Relaxed structures: TaWS4

Biaxial strain was applied to TaWS4 in the (0001) plane. Positive strain is tensile. The atoms and the rest of the lattice relaxed, so that the only stress is the imposed one.

TaWS4 (P-3m1), -2.4% biaxial strain in the (0001) plane, relaxed in PBE+D3(BJ) (VASP):
{"group": "P-3m1", "cell": {"a": 3.15, "c": 24.233}, "sites": [["S", "2d", "1/3", "2/3", 0.3077], ["S", "2d", "1/3", "2/3", 0.4413], ["S", "2d", "1/3", "2/3", 0.8103], ["S", "2d", "1/3", "2/3", 0.9403], ["Ta", "2d", "1/3", "2/3", 0.6254], ["W", "2d", "1/3", "2/3", 0.1247]]}

TaWS4 (P-3m1), -1.2% biaxial strain in the (0001) plane, relaxed in PBE+D3(BJ) (VASP):
{"group": "P-3m1", "cell": {"a": 3.189, "c": 24.165}, "sites": [["S", "2d", "1/3", "2/3", 0.308], ["S", "2d", "1/3", "2/3", 0.4408], ["S", "2d", "1/3", "2/3", 0.8109], ["S", "2d", "1/3", "2/3", 0.94], ["Ta", "2d", "1/3", "2/3", 0.6255], ["W", "2d", "1/3", "2/3", 0.1245]]}

TaWS4 (P-3m1), +1.2% biaxial strain in the (0001) plane, relaxed in PBE+D3(BJ) (VASP):
{"group": "P-3m1", "cell": {"a": 3.266, "c": 24.017}, "sites": [["S", "2d", "1/3", "2/3", 0.3088], ["S", "2d", "1/3", "2/3", 0.4401], ["S", "2d", "1/3", "2/3", 0.8117], ["S", "2d", "1/3", "2/3", 0.9395], ["Ta", "2d", "1/3", "2/3", 0.6254], ["W", "2d", "1/3", "2/3", 0.1244]]}

TaWS4 (P-3m1), +2.4% biaxial strain in the (0001) plane, relaxed in PBE+D3(BJ) (VASP):
{"group": "P-3m1", "cell": {"a": 3.305, "c": 23.94}, "sites": [["S", "2d", "1/3", "2/3", 0.3091], ["S", "2d", "1/3", "2/3", 0.4399], ["S", "2d", "1/3", "2/3", 0.812], ["S", "2d", "1/3", "2/3", 0.9391], ["Ta", "2d", "1/3", "2/3", 0.6253], ["W", "2d", "1/3", "2/3", 0.1244]]}

TaWS4 (P-3m1), +2.4% biaxial strain in the (0001) plane, other dimensions held, relaxed in PBE+D3(BJ) (VASP):
{"group": "P-3m1", "cell": {"a": 3.305, "c": 24.09}, "sites": [["S", "2d", "1/3", "2/3", 0.3095], ["S", "2d", "1/3", "2/3", 0.4395], ["S", "2d", "1/3", "2/3", 0.8124], ["S", "2d", "1/3", "2/3", 0.9388], ["Ta", "2d", "1/3", "2/3", 0.6254], ["W", "2d", "1/3", "2/3", 0.1243]]}
